Relaxed structures: SrF2

In SrF2, one Sr atom in 8 was replaced by Na, Y or Ag. All runs used one cell of 24 atoms, in which the atoms and the lattice relaxed.

Na substituting for Sr in SrF2 (Fm-3m), 1 in 8, spin-polarized, relaxed in r2SCAN (VASP):
{"group": "Fm-3m", "cell": {"a": 11.559}, "sites": [["F", "32f", 0.1249, 0.1249, 0.3751], ["F", "32f", 0.1258, 0.1258, 0.1258], ["Na", "4a", 0, 0, 0], ["Sr", "4b", 0, 0, 0.5], ["Sr", "24d", 0, 0.25, 0.25]]}

Na substituting for Sr in SrF2 (Fm-3m), 1 in 8, spin-polarized, relaxed in PBEsol (VASP):
{"group": "Fm-3m", "cell": {"a": 11.514}, "sites": [["F", "32f", 0.1247, 0.1247, 0.3753], ["F", "32f", 0.1266, 0.1266, 0.1266], ["Na", "4a", 0, 0, 0], ["Sr", "4b", 0, 0, 0.5], ["Sr", "24d", 0, 0.25, 0.25]]}

Y substituting for Sr in SrF2 (Fm-3m), 1 in 8, spin-polarized, relaxed in r2SCAN (VASP):
{"group": "Fm-3m", "cell": {"a": 11.574}, "sites": [["F", "32f", 0.115, 0.115, 0.115], ["F", "32f", 0.1249, 0.1249, 0.3751], ["Sr", "4b", 0, 0, 0.5], ["Sr", "24d", 0, 0.25, 0.25], ["Y", "4a", 0, 0, 0]]}

Y substituting for Sr in SrF2 (Fm-3m), 1 in 8, spin-polarized, relaxed in PBEsol (VASP):
{"group": "Fm-3m", "cell": {"a": 11.52}, "sites": [["F", "32f", 0.115, 0.115, 0.115], ["F", "32f", 0.1253, 0.1253, 0.3747], ["Sr", "4b", 0, 0, 0.5], ["Sr", "24d", 0, 0.25, 0.25], ["Y", "4a", 0, 0, 0]]}

Ag substituting for Sr in SrF2 (Fm-3m), 1 in 8, spin-polarized, relaxed in r2SCAN (VASP):
{"group": "R-3m", "cell": {"a": 8.223, "c": 19.543}, "sites": [["Ag", "3a", 0, 0, 0], ["F", "6c", 0, 0, 0.1094], ["F", "6c", 0, 0, 0.3757], ["F", "18h", 0.003, 0.5015, 0.3736], ["F", "18h", 0.0065, 0.5032, 0.8719], ["Sr", "3b", 0, 0, 0.5], ["Sr", "9d", 0, 0.5, 0.5], ["Sr", "9e", 0, 0.5, 0]]}

Ag substituting for Sr in SrF2 (Fm-3m), 1 in 8, spin-polarized, relaxed in PBEsol (VASP):
{"group": "C2/m", "cell": {"a": 13.8, "b": 8.193, "c": 8.022, "beta": 123.84}, "sites": [["Ag", "2b", 0, 0.5, 0], ["F", "4i", 0.1093, 0.5, 0.891], ["F", "4i", 0.1241, 0, 0.3761], ["F", "4i", 0.1284, 0.5, 0.378], ["F", "4i", 0.1317, 0, 0.8784], ["F", "8j", 0.1234, 0.2551, 0.6316], ["F", "8j", 0.1249, 0.2464, 0.1285], ["Sr", "2a", 0, 0, 0], ["Sr", "2c", 0, 0, 0.5], ["Sr", "2d", 0, 0.5, 0.5], ["Sr", "4e", 0.25, 0.25, 0], ["Sr", "4f", 0.25, 0.25, 0.5]]}
